Computed properties of Y2Pt3Cu (P63/mmc)

The starting structure is a calculated one from the Alexandria database (agm005680309).

Method
r2SCAN: meta-GGA DFT (our DFT code), gave the structure
HSE06: hybrid DFT (our DFT code), at the r2SCAN geometry
PBEsol: plane-wave DFT (our DFT code), relaxed for itself
SevenNet-l3i5: machine-learned potential, relaxed for itself

Computing times, on virtual CPUs of a shared AMD EPYC server
Method | k-points | One run
r2SCAN (our DFT code) | 7×7×4 | 69 s on 1 CPU
r2SCAN (VASP) | 7×7×4 | not given
PBEsol (our DFT code) | 7×7×4 | 36 s on 1 CPU
r2SCAN+SOC (our DFT code) | 7×7×4 | 79 s on 2 CPUs
HISS (our DFT code) | 7×7×4 | 54 s on 8 CPUs
HSE06 (our DFT code) | 7×7×4 | 51 s on 8 CPUs
SevenNet-l3i5 | n/a | under 1 s on 1 CPU
One run is the wall time to compute the 12-atom cell from scratch, at fixed geometry with those k-points, plus any analysis of its bands, orbitals and charges, which differs between methods.

HSE06 tends to make a metal's bands too wide and its moments too large, so a GGA is often nearer to measurement. The density of states is a broadened average over interpolated bands, and can be 20% or more from the value at the Fermi level itself.

Structure
Hexagonal, P63/mmc (No. 194), with a = 5.494 Å, c = 8.292 Å
Cu 2a (0, 0, 0)
Y 4f (1/3, 2/3, 0.058)
Pt 6h (0.3327, 0.1663, 1/4)

Stability
At 0 K, PBEsol finds no imaginary vibration at the zone centre.

Properties
Property | Method and value
Formation energy (eV/atom) | r2SCAN gives −1.048, PBEsol gives −0.976, SevenNet-l3i5 gives −0.967
Volume per atom (Å³) | r2SCAN gives 18.06, PBEsol gives 17.66, SevenNet-l3i5 gives 18.56
Bulk modulus (GPa) | PBEsol gives 162, SevenNet-l3i5 gives 137
Density of states within 0.4 eV of E_F (states/eV per atom) | r2SCAN gives 0.40, HSE06 gives 0.33, PBEsol gives 0.43
Shear modulus (GPa) | PBEsol gives 68, SevenNet-l3i5 gives 38
Debye temperature from elasticity (K) | PBEsol gives 294, SevenNet-l3i5 gives 222
Highest phonon at Γ (cm⁻¹) | PBEsol gives 257, SevenNet-l3i5 gives 224

It has no band gap in r2SCAN. It has none in HISS or HSE06 either.